Relaxed structures: Be2B

One point defect at a time was put into Be2B: Be vacancy; B vacancy; N interstitial. The perfect cell has 48 atoms. Its lattice was held, and the atoms relaxed.

Be2B (Fm-3m), relaxed in PBE (VASP):
{"group": "Fm-3m", "cell": {"a": 4.57}, "sites": [["B", "4a", 0, 0, 0], ["Be", "8c", 0.25, 0.25, 0.25]]}

A neutral Be vacancy in Be2B (Fm-3m), 48-atom cell, relaxed in PBE (VASP):
{"group": "I-43m", "cell": {"a": 9.141}, "sites": [["B", "8c", 0.1254, 0.1254, 0.1254], ["B", "24g", 0.1245, 0.374, 0.374], ["Be", "6b", 0, 0, 0.5], ["Be", "8c", 0.2468, 0.2468, 0.7532], ["Be", "12d", 0, 0.25, 0.5], ["Be", "12e", 0, 0, 0.2489], ["Be", "24g", 0.0003, 0.2474, 0.2474]]}

A neutral B vacancy in Be2B (Fm-3m), 48-atom cell, relaxed in PBE (VASP):
{"group": "Im-3m", "cell": {"a": 9.141}, "sites": [["B", "6b", 0, 0, 0.5], ["B", "24h", 0, 0.2482, 0.2482], ["Be", "16f", 0.1331, 0.1331, 0.1331], ["Be", "48k", 0.1249, 0.3735, 0.3735]]}

A neutral N interstitial in Be2B (Fm-3m), 48-atom cell, relaxed in PBE (VASP):
{"group": "R3m", "cell": {"a": 12.927, "c": 7.916}, "sites": [["B", "3a", 0, 0, 0.766], ["B", "9b", 0.0002, 0.5001, 0.4893], ["B", "9b", 0.081, 0.1621, 0.1544], ["B", "9b", 0.1547, 0.0773, 0.8192], ["B", "18c", 0.0004, 0.248, 0.4908], ["Be", "3a", 0, 0, 0.0096], ["Be", "3a", 0, 0, 0.2596], ["Be", "9b", 0.0838, 0.1676, 0.4046], ["Be", "9b", 0.0881, 0.1761, 0.9079], ["Be", "9b", 0.1561, 0.0781, 0.5696], ["Be", "9b", 0.1669, 0.3338, 0.572], ["Be", "9b", 0.1675, 0.335, 0.0744], ["Be", "9b", 0.1759, 0.088, 0.0777], ["Be", "18c", 0.0001, 0.2512, 0.2403], ["Be", "18c", 0.0831, 0.4164, 0.4065], ["N", "3a", 0, 0, 0.4721]]}
